Relaxed structures: TlNO2

Films of TlNO2 with (10-10) faces were cut to different thicknesses. Each has the bulk's composition, and bare surfaces. The in-plane lattice was held at the bulk's, and all atoms relaxed.

TlNO2 (P3121), relaxed in HSE06:
{"group": "P3_121", "cell": {"a": 5.7, "c": 7.52}, "sites": [["N", "3b", 0, 0.3102, "1/6"], ["O", "6c", 0.119, 0.4864, 0.0512], ["Tl", "3a", 0, 0.3051, "2/3"]]}

TlNO2 (P3121), relaxed in PBEsol:
{"group": "P3_121", "cell": {"a": 5.505, "c": 7.316}, "sites": [["N", "3b", 0, 0.3068, "1/6"], ["O", "6c", 0.1212, 0.4897, 0.0453], ["Tl", "3a", 0, 0.2882, "2/3"]]}

TlNO2 (P3121), relaxed in r2SCAN:
{"group": "P3_121", "cell": {"a": 5.564, "c": 7.343}, "sites": [["N", "3b", 0, 0.3103, "1/6"], ["O", "6c", 0.1229, 0.4932, 0.0475], ["Tl", "3a", 0, 0.2952, "2/3"]]}

The (10-10) surface of TlNO2 (P3121), 6.4 Å film, relaxed in HSE06:
16
Lattice="5.7008 0 0 0 7.5095 0 0 0 18.9241" pbc="T T F"
O 0.595 5.383 6.51
N 1.14 6.4 6.935
Tl 1.141 2.422 7.393
O 0.395 7.195 7.557
Tl 3.919 5.585 8.025
N 3.62 1.39 8.52
O 4.229 2.452 8.746
O 3.622 0.567 9.445
O 0.771 4.439 9.479
O 1.379 2.554 10.178
N 0.769 3.617 10.404
Tl 1.069 6.931 10.899
O 3.245 5.321 11.367
Tl 3.992 2.585 11.532
N 3.99 6.116 11.989
O 3.446 7.133 12.414

The (10-10) surface of TlNO2 (P3121), 6.4 Å film, relaxed in PBEsol:
16
Lattice="5.5053 0 0 0 7.3158 0 0 0 18.9241" pbc="T T F"
O 0.497 5.176 6.57
N 1.086 6.166 7.038
Tl 1.175 2.385 7.426
O 0.356 6.996 7.658
Tl 3.676 5.357 8.132
N 3.543 1.308 8.517
O 4.203 2.356 8.756
O 3.484 0.495 9.469
O 0.731 4.382 9.455
O 1.45 2.521 10.168
N 0.791 3.569 10.407
Tl 0.924 6.836 10.792
O 3.109 5.197 11.266
Tl 3.927 2.492 11.498
N 3.839 6.027 11.886
O 3.25 7.017 12.354

The (10-10) surface of TlNO2 (P3121), 6.4 Å film, relaxed in r2SCAN:
16
Lattice="5.5638 0 0 0 7.3429 0 0 0 18.9241" pbc="T T F"
O 0.555 5.305 6.594
N 1.104 6.311 7.065
Tl 1.141 2.405 7.406
O 0.358 7.055 7.777
Tl 3.755 5.36 8.143
N 3.585 1.289 8.529
O 4.243 2.333 8.784
O 0.689 4.398 9.433
O 3.471 0.497 9.491
O 1.461 2.562 10.14
N 0.804 3.606 10.395
Tl 0.973 6.878 10.781
O 3.14 5.183 11.147
Tl 3.923 2.49 11.518
N 3.886 5.927 11.859
O 3.337 6.933 12.33

The (10-10) surface of TlNO2 (P3121), 11.1 Å film, relaxed in HSE06:
28
Lattice="5.7008 0 0 0 7.5095 0 0 0 23.692" pbc="T T F"
O 0.582 5.446 6.414
N 1.13 6.458 6.843
Tl 1.193 2.499 7.299
O 0.391 7.23 7.507
Tl 3.947 5.515 7.986
N 3.562 1.468 8.513
O 4.396 2.376 8.56
O 3.669 0.579 9.379
O 0.671 4.579 9.398
O 1.483 2.775 10.09
N 0.875 3.829 10.358
Tl 0.951 7.395 10.427
O 3.296 5.383 11.265
Tl 3.875 2.503 11.846
N 3.957 6.258 11.846
O 3.296 7.132 12.427
N 0.875 1.177 13.334
Tl 0.951 5.121 13.265
O 1.483 2.232 13.602
O 0.671 0.427 14.294
O 3.669 4.428 14.313
O 4.396 2.63 15.132
N 3.562 3.539 15.179
Tl 3.947 7.001 15.706
O 0.391 5.286 16.185
Tl 1.193 2.508 16.393
N 1.13 6.058 16.849
O 0.582 7.07 17.278

The (10-10) surface of TlNO2 (P3121), 11.1 Å film, relaxed in PBEsol:
28
Lattice="5.5053 0 0 0 7.3158 0 0 0 23.692" pbc="T T F"
O 0.499 5.24 6.558
N 1.071 6.243 7.018
Tl 1.216 2.467 7.431
O 0.32 7.064 7.631
Tl 3.683 5.334 8.142
N 3.495 1.399 8.621
O 4.323 2.322 8.766
O 3.532 0.493 9.498
O 0.646 4.502 9.47
O 1.518 2.702 10.169
N 0.848 3.736 10.436
Tl 0.849 7.229 10.507
O 3.18 5.231 11.23
Tl 3.86 2.439 11.846
N 3.846 6.096 11.846
O 3.18 6.962 12.462
Tl 0.849 4.964 13.185
N 0.848 1.141 13.256
O 1.518 2.175 13.523
O 0.646 0.376 14.222
O 3.532 4.384 14.194
O 4.323 2.555 14.926
N 3.495 3.479 15.071
Tl 3.683 6.859 15.55
O 0.32 5.129 16.061
Tl 1.216 2.411 16.261
N 1.071 5.95 16.674
O 0.499 6.953 17.134

The (10-10) surface of TlNO2 (P3121), 11.1 Å film, relaxed in r2SCAN:
28
Lattice="5.5638 0 0 0 7.3429 0 0 0 23.692" pbc="T T F"
O 0.535 5.303 6.552
N 1.073 6.329 6.989
Tl 1.209 2.456 7.374
O 0.306 7.098 7.654
Tl 3.756 5.32 8.155
N 3.541 1.375 8.609
O 4.381 2.287 8.755
O 0.642 4.498 9.429
O 3.555 0.485 9.501
O 1.541 2.718 10.127
N 0.862 3.743 10.398
Tl 0.871 7.25 10.472
O 3.202 5.274 11.206
Tl 3.864 2.448 11.846
N 3.872 6.119 11.846
O 3.202 6.964 12.486
Tl 0.871 4.988 13.22
N 0.862 1.153 13.294
O 1.541 2.177 13.565
O 3.555 4.41 14.191
O 0.642 0.398 14.263
O 4.381 2.608 14.937
N 3.541 3.52 15.083
Tl 3.756 6.918 15.537
O 0.306 5.141 16.038
Tl 1.209 2.439 16.318
N 1.073 5.91 16.703
O 0.535 6.936 17.14

The (10-10) surface of TlNO2 (P3121), 15.9 Å film, relaxed in HSE06 (doubtful: the cells may differ in a second way, such as a distortion that only some of them made, so their differences needn't come from the stated change):
40
Lattice="5.7008 0 0 0 7.5095 0 0 0 28.4599" pbc="T T F"
O 0.591 5.433 6.178
N 1.143 6.434 6.628
Tl 1.137 2.456 7.059
O 0.407 7.204 7.295
Tl 3.95 5.543 7.731
N 3.569 1.417 8.234
O 4.299 2.404 8.388
O 0.732 4.503 9.147
O 3.595 0.581 9.157
O 1.429 2.643 9.815
N 0.88 3.724 10.097
Tl 1.096 7.135 10.344
O 3.342 5.415 10.927
Tl 3.972 2.46 11.365
N 3.964 6.127 11.725
O 3.341 7.116 12.157
N 0.842 1.238 13.217
O 1.798 2.005 13.43
Tl 0.63 4.804 13.505
O 0.748 0.278 13.995
O 3.598 4.728 14.465
Tl 3.48 0.202 14.955
O 4.648 3.001 15.03
N 3.692 3.768 15.243
O 0.49 5.4 16.303
N 1.114 6.388 16.735
Tl 1.122 2.547 17.095
O 0.492 7.101 17.533
Tl 3.947 5.381 18.116
N 3.73 1.283 18.363
O 4.28 2.363 18.645
O 3.583 0.503 19.313
O 0.744 4.426 19.303
O 1.449 2.603 20.072
N 0.718 3.589 20.226
Tl 1.1 6.973 20.728
O 3.258 5.312 21.165
Tl 3.987 2.551 21.401
N 3.994 6.082 21.832
O 3.441 7.083 22.281

The (10-10) surface of TlNO2 (P3121), 15.9 Å film, relaxed in PBEsol:
40
Lattice="5.5053 0 0 0 7.3158 0 0 0 28.4599" pbc="T T F"
O 0.503 5.225 6.543
N 1.081 6.216 7.019
Tl 1.188 2.432 7.408
O 0.337 7.031 7.649
Tl 3.688 5.321 8.121
N 3.487 1.374 8.571
O 4.285 2.321 8.746
O 3.493 0.491 9.47
O 0.664 4.465 9.46
O 1.495 2.638 10.134
N 0.848 3.681 10.416
Tl 0.899 7.122 10.55
O 3.178 5.235 11.16
Tl 3.905 2.409 11.737
N 3.842 6.064 11.819
O 3.173 6.989 12.354
N 0.843 1.201 13.307
Tl 0.712 4.782 13.31
O 1.732 2.044 13.59
O 0.689 0.286 14.151
O 3.441 4.591 14.309
O 4.485 2.833 14.87
Tl 3.465 0.095 15.15
N 3.596 3.676 15.153
O 0.42 5.204 16.106
N 1.089 6.129 16.641
Tl 1.152 2.468 16.723
O 0.425 6.958 17.3
Tl 3.651 5.071 17.91
N 3.601 1.196 18.044
O 4.248 2.239 18.326
O 3.417 0.412 19
O 0.74 4.386 18.99
O 1.533 2.556 19.714
N 0.734 3.503 19.889
Tl 0.936 6.872 20.339
O 3.09 5.162 20.811
Tl 3.941 2.445 21.052
N 3.833 5.977 21.441
O 3.255 6.968 21.917

The (10-10) surface of TlNO2 (P3121), 15.9 Å film, relaxed in r2SCAN:
40
Lattice="5.5638 0 0 0 7.3429 0 0 0 28.4599" pbc="T T F"
O 0.541 5.316 6.508
N 1.084 6.33 6.965
Tl 1.181 2.44 7.328
O 0.324 7.089 7.648
Tl 3.761 5.333 8.091
N 3.531 1.357 8.531
O 4.335 2.3 8.701
O 0.654 4.475 9.381
O 3.516 0.498 9.451
O 1.515 2.671 10.067
N 0.858 3.707 10.347
Tl 0.914 7.16 10.497
O 3.198 5.275 11.11
Tl 3.906 2.447 11.697
N 3.864 6.077 11.801
O 3.196 6.995 12.345
N 0.864 1.219 13.31
Tl 0.754 4.806 13.342
O 1.769 2.046 13.586
O 0.706 0.311 14.16
O 3.488 4.585 14.3
O 4.551 2.849 14.874
Tl 3.536 0.09 15.117
N 3.646 3.676 15.15
O 0.414 5.244 16.115
N 1.082 6.161 16.659
Tl 1.124 2.448 16.763
O 0.416 6.963 17.349
Tl 3.696 5.078 17.963
N 3.64 1.188 18.113
O 4.297 2.225 18.393
O 0.734 4.397 19.009
O 3.435 0.421 19.079
O 1.553 2.596 19.759
N 0.749 3.538 19.929
Tl 0.979 6.905 20.369
O 3.105 5.149 20.812
Tl 3.963 2.455 21.132
N 3.866 5.908 21.495
O 3.323 6.922 21.952
